Relaxed structures: YNiP2

In YNiP2, every Ni atom was replaced by Cu, Pt or Au. Each began in the structure of YNiP2, and the atoms and the lattice relaxed within its symmetry.

YNiP2 (I-4m2), relaxed in LDA (VASP):
{"group": "I-4m2", "cell": {"a": 3.746, "c": 9.028}, "sites": [["Ni", "2c", 0, 0.5, 0.25], ["P", "4e", 0, 0, 0.3737], ["Y", "2a", 0, 0, 0]]}

YNiP2 (I-4m2), relaxed in SOGGA11 (VASP):
{"group": "I-4m2", "cell": {"a": 3.863, "c": 9.291}, "sites": [["Ni", "2c", 0, 0.5, 0.25], ["P", "4e", 0, 0, 0.3747], ["Y", "2a", 0, 0, 0]]}

YNiP2 (I-4m2), relaxed in WC (SIESTA):
{"group": "I-4m2", "cell": {"a": 3.785, "c": 9.112}, "sites": [["Ni", "2c", 0, 0.5, 0.25], ["P", "4e", 0, 0, 0.3741], ["Y", "2a", 0, 0, 0]]}

YCuP2 (I-4m2), relaxed in LDA (VASP):
{"group": "I-4m2", "cell": {"a": 3.812, "c": 9.176}, "sites": [["Cu", "2c", 0, 0.5, 0.25], ["P", "4e", 0, 0, 0.3793], ["Y", "2a", 0, 0, 0]]}

YCuP2 (I-4m2), relaxed in SOGGA11 (VASP):
{"group": "I-4m2", "cell": {"a": 3.924, "c": 9.614}, "sites": [["Cu", "2c", 0, 0.5, 0.25], ["P", "4e", 0, 0, 0.3819], ["Y", "2a", 0, 0, 0]]}

YCuP2 (I-4m2), relaxed in r2SCAN+rVV10 (our DFT code):
{"group": "I-4m2", "cell": {"a": 3.864, "c": 9.316}, "sites": [["Cu", "2c", 0, 0.5, 0.25], ["P", "4e", 0, 0, 0.3803], ["Y", "2a", 0, 0, 0]]}

YCuP2 (I-4m2), relaxed in HSE06 (our DFT code):
{"group": "I-4m2", "cell": {"a": 3.86, "c": 9.51}, "sites": [["Cu", "2c", 0, 0.5, 0.25], ["P", "4e", 0, 0, 0.3828], ["Y", "2a", 0, 0, 0]]}

YCuP2 (I-4m2), relaxed in WC (SIESTA):
{"group": "I-4m2", "cell": {"a": 3.847, "c": 9.342}, "sites": [["Cu", "2c", 0, 0.5, 0.25], ["P", "4e", 0, 0, 0.3803], ["Y", "2a", 0, 0, 0]]}

YPtP2 (I-4m2), relaxed in PBEsol (our DFT code):
{"group": "I-4m2", "cell": {"a": 3.875, "c": 9.652}, "sites": [["P", "4e", 0, 0, 0.3849], ["Pt", "2c", 0, 0.5, 0.25], ["Y", "2a", 0, 0, 0]]}

YPtP2 (I-4m2), relaxed in LDA (VASP):
{"group": "I-4m2", "cell": {"a": 3.855, "c": 9.616}, "sites": [["P", "4e", 0, 0, 0.3851], ["Pt", "2c", 0, 0.5, 0.25], ["Y", "2a", 0, 0, 0]]}

YPtP2 (I-4m2), relaxed in SOGGA11 (VASP):
{"group": "I-4m2", "cell": {"a": 3.985, "c": 9.541}, "sites": [["P", "4e", 0, 0, 0.382], ["Pt", "2c", 0, 0.5, 0.25], ["Y", "2a", 0, 0, 0]]}

YPtP2 (I-4m2), relaxed in r2SCAN+rVV10 (our DFT code):
{"group": "I-4m2", "cell": {"a": 3.91, "c": 9.629}, "sites": [["P", "4e", 0, 0, 0.3849], ["Pt", "2c", 0, 0.5, 0.25], ["Y", "2a", 0, 0, 0]]}

YPtP2 (I-4m2), relaxed in HSE06 (our DFT code):
{"group": "I-4m2", "cell": {"a": 3.907, "c": 9.635}, "sites": [["P", "4e", 0, 0, 0.3855], ["Pt", "2c", 0, 0.5, 0.25], ["Y", "2a", 0, 0, 0]]}

YPtP2 (I-4m2), relaxed in WC (SIESTA):
{"group": "I-4m2", "cell": {"a": 3.893, "c": 9.699}, "sites": [["P", "4e", 0, 0, 0.3852], ["Pt", "2c", 0, 0.5, 0.25], ["Y", "2a", 0, 0, 0]]}

YAuP2 (I-4m2), relaxed in PBEsol (our DFT code):
{"group": "I-4m2", "cell": {"a": 3.932, "c": 10.01}, "sites": [["Au", "2c", 0, 0.5, 0.25], ["P", "4e", 0, 0, 0.3907], ["Y", "2a", 0, 0, 0]]}

YAuP2 (I-4m2), relaxed in LDA (VASP):
{"group": "I-4m2", "cell": {"a": 3.915, "c": 9.917}, "sites": [["Au", "2c", 0, 0.5, 0.25], ["P", "4e", 0, 0, 0.3904], ["Y", "2a", 0, 0, 0]]}

YAuP2 (I-4m2), relaxed in SOGGA11 (VASP):
{"group": "I-4m2", "cell": {"a": 4.034, "c": 9.947}, "sites": [["Au", "2c", 0, 0.5, 0.25], ["P", "4e", 0, 0, 0.3885], ["Y", "2a", 0, 0, 0]]}

YAuP2 (I-4m2), relaxed in r2SCAN+rVV10 (our DFT code):
{"group": "I-4m2", "cell": {"a": 3.968, "c": 10.01}, "sites": [["Au", "2c", 0, 0.5, 0.25], ["P", "4e", 0, 0, 0.3909], ["Y", "2a", 0, 0, 0]]}

YAuP2 (I-4m2), relaxed in HSE06 (our DFT code):
{"group": "I-4m2", "cell": {"a": 3.963, "c": 10.104}, "sites": [["Au", "2c", 0, 0.5, 0.25], ["P", "4e", 0, 0, 0.3917], ["Y", "2a", 0, 0, 0]]}

YAuP2 (I-4m2), relaxed in WC (SIESTA):
{"group": "I-4m2", "cell": {"a": 3.936, "c": 10.177}, "sites": [["Au", "2c", 0, 0.5, 0.25], ["P", "4e", 0, 0, 0.3917], ["Y", "2a", 0, 0, 0]]}

YAuP2 (I-4m2), held on the lattice of YNiP2, relaxed in r2SCAN (our DFT code):
{"group": "I-4m2", "cell": {"a": 3.809, "c": 9.137}, "sites": [["Au", "2c", 0, 0.5, 0.25], ["P", "4e", 0, 0, 0.3872], ["Y", "2a", 0, 0, 0]]}

YAuP2 (I-4m2), held on the lattice of YNiP2, relaxed in PBEsol (our DFT code):
{"group": "I-4m2", "cell": {"a": 3.77, "c": 9.086}, "sites": [["Au", "2c", 0, 0.5, 0.25], ["P", "4e", 0, 0, 0.387], ["Y", "2a", 0, 0, 0]]}

YAuP2 (I-4m2), held on the lattice of YNiP2, relaxed in LDA (VASP):
{"group": "I-4m2", "cell": {"a": 3.746, "c": 9.027}, "sites": [["Au", "2c", 0, 0.5, 0.25], ["P", "4e", 0, 0, 0.387], ["Y", "2a", 0, 0, 0]]}

YAuP2 (I-4m2), held on the lattice of YNiP2, relaxed in SOGGA11 (VASP):
{"group": "I-4m2", "cell": {"a": 3.863, "c": 9.291}, "sites": [["Au", "2c", 0, 0.5, 0.25], ["P", "4e", 0, 0, 0.3867], ["Y", "2a", 0, 0, 0]]}

YAuP2 (I-4m2), held on the lattice of YNiP2, relaxed in r2SCAN+rVV10 (our DFT code):
{"group": "I-4m2", "cell": {"a": 3.798, "c": 9.111}, "sites": [["Au", "2c", 0, 0.5, 0.25], ["P", "4e", 0, 0, 0.387], ["Y", "2a", 0, 0, 0]]}

YAuP2 (I-4m2), held on the lattice of YNiP2, relaxed in HSE06 (our DFT code):
{"group": "I-4m2", "cell": {"a": 3.798, "c": 9.109}, "sites": [["Au", "2c", 0, 0.5, 0.25], ["P", "4e", 0, 0, 0.3872], ["Y", "2a", 0, 0, 0]]}

YAuP2 (I-4m2), held on the lattice of YNiP2, relaxed in WC (SIESTA):
{"group": "I-4m2", "cell": {"a": 3.785, "c": 9.111}, "sites": [["Au", "2c", 0, 0.5, 0.25], ["P", "4e", 0, 0, 0.3872], ["Y", "2a", 0, 0, 0]]}
